Relaxed structures: Ba2ZrTiO6

Hydrostatic pressure was applied to Ba2ZrTiO6. The atoms and the lattice relaxed at each pressure.

Ba2ZrTiO6 (Fm-3m), at 2.5 GPa, relaxed in PBE (VASP):
{"group": "Fm-3m", "cell": {"a": 8.199}, "sites": [["Ba", "8c", 0.25, 0.25, 0.25], ["O", "24e", 0, 0, 0.2429], ["Ti", "4a", 0, 0, 0], ["Zr", "4b", 0, 0, 0.5]]}

Ba2ZrTiO6 (Fm-3m), at 2.5 GPa, relaxed in r2SCAN (VASP):
{"group": "Fm-3m", "cell": {"a": 8.157}, "sites": [["Ba", "8c", 0.25, 0.25, 0.25], ["O", "24e", 0, 0, 0.2427], ["Ti", "4a", 0, 0, 0], ["Zr", "4b", 0, 0, 0.5]]}

Ba2ZrTiO6 (Fm-3m), at 7.5 GPa, relaxed in PBE (VASP):
{"group": "Fm-3m", "cell": {"a": 8.123}, "sites": [["Ba", "8c", 0.25, 0.25, 0.25], ["O", "24e", 0, 0, 0.2428], ["Ti", "4a", 0, 0, 0], ["Zr", "4b", 0, 0, 0.5]]}

Ba2ZrTiO6 (Fm-3m), at 7.5 GPa, relaxed in r2SCAN (VASP):
{"group": "Fm-3m", "cell": {"a": 8.087}, "sites": [["Ba", "8c", 0.25, 0.25, 0.25], ["O", "24e", 0, 0, 0.2427], ["Ti", "4a", 0, 0, 0], ["Zr", "4b", 0, 0, 0.5]]}

Ba2ZrTiO6 (Fm-3m), at 10 GPa, relaxed in r2SCAN (VASP):
{"group": "Fm-3m", "cell": {"a": 8.055}, "sites": [["Ba", "8c", 0.25, 0.25, 0.25], ["O", "24e", 0, 0, 0.2426], ["Ti", "4a", 0, 0, 0], ["Zr", "4b", 0, 0, 0.5]]}
